ZrTiAs2 (R-3m)

The starting structure is a calculated one from the Alexandria database (agm003636314).

How was it computed?
We optimised the atoms and lattice with plane-wave r2SCAN in our DFT code, keeping the symmetry. For comparison we relaxed it with PBEsol (our DFT code).

Computing times, on virtual CPUs of a shared AMD EPYC server
Method | k-points | One run
r2SCAN (our DFT code) | 11×11×11 | 39 s on 1 CPU
r2SCAN (VASP) | 11×11×11 | not given
PBEsol (our DFT code) | 11×11×11 | 18 s on 1 CPU
r2SCAN+SOC (our DFT code) | 11×11×11 | 1.8 min on 2 CPUs
OFR2 (VASP) | 11×11×11 | not given
HSE06 (our DFT code) | 9×9×9 | 33 s on 6 CPUs
PBEsol+DMFT (w2dynamics) | 10×10×10 | not given
One run is the wall time to compute the 4-atom cell from scratch, at fixed geometry with those k-points, plus any analysis of its bands, orbitals and charges, which differs between methods. DMFT's k-points and times are for primitive cells, which can have fewer atoms, and one run covers its bands and all the iterations of its loop.

The plasma energy is the unscreened one, from the bands' slopes on the Fermi surface, which was sampled on a fine grid of its own, and not on the k-mesh. It is not the plasmon's energy, which is shifted by transitions between bands. Among metals that have been measured, Drude fits to optical data mostly come within 10% of such values for simple and noble metals. They are up to about 40% lower for transition metals and their compounds, and lower still for strongly correlated ones. The mean over directions is a root mean square. The product ρλ of resistivity and mean free path follows from the Fermi surface alone, which was sampled on a fine grid of its own, and not on the k-mesh. It assumes one mean free path λ for all electrons, and gives neither ρ nor λ by itself. The smaller it is, the less resistivity a thin film's or wire's surfaces add. As a guide to real films it is rough: among metals that have been measured, fits to resistivity against thickness match it for some, and are larger for most, at times tenfold. The mean over directions is a harmonic one.

What does the calculation predict?
Method | Formation energy (eV/atom) | Volume per atom (Å³) | Drude plasma energy (mean over directions), in eV | Resistivity times mean free path, ρλ (mean over directions), in 10⁻¹⁶ Ω m²
r2SCAN | −1.120 | 18.82 | 4.66 | 11.9
PBEsol | −1.016 | 18.24 | 4.72 | 11.5

It has no band gap in r2SCAN, and the states at the Fermi level are mainly Ti d and Zr d. It has none in HSE06 either. Dynamical mean-field theory (PBEsol+DMFT in w2dynamics; U = 4.6 eV and J = 0.57 eV on Ti d; a static U of 2 eV on As p) describes the paramagnet at 600 K. Such results depend on U and J, and some true Mott insulators stay metals. The paramagnet is a Fermi liquid. It has a mass enhancement of 1.2 and no large unscreened d moment.

What is known of its stability?
At 0 K, PBEsol finds an imaginary vibration in a supercell of 256 atoms, which may only come from too few k-points, though local-orbital PBEsol in the program SIESTA finds no imaginary vibration at the zone centre.

Where are the atoms?
The crystal is trigonal, R-3m (No. 166, hexagonal axes), with a = 3.768 Å, c = 18.368 Å. Its sites are Ti 3b (0, 0, 1/2); As 6c (0, 0, 0.2448); Zr 3a (0, 0, 0).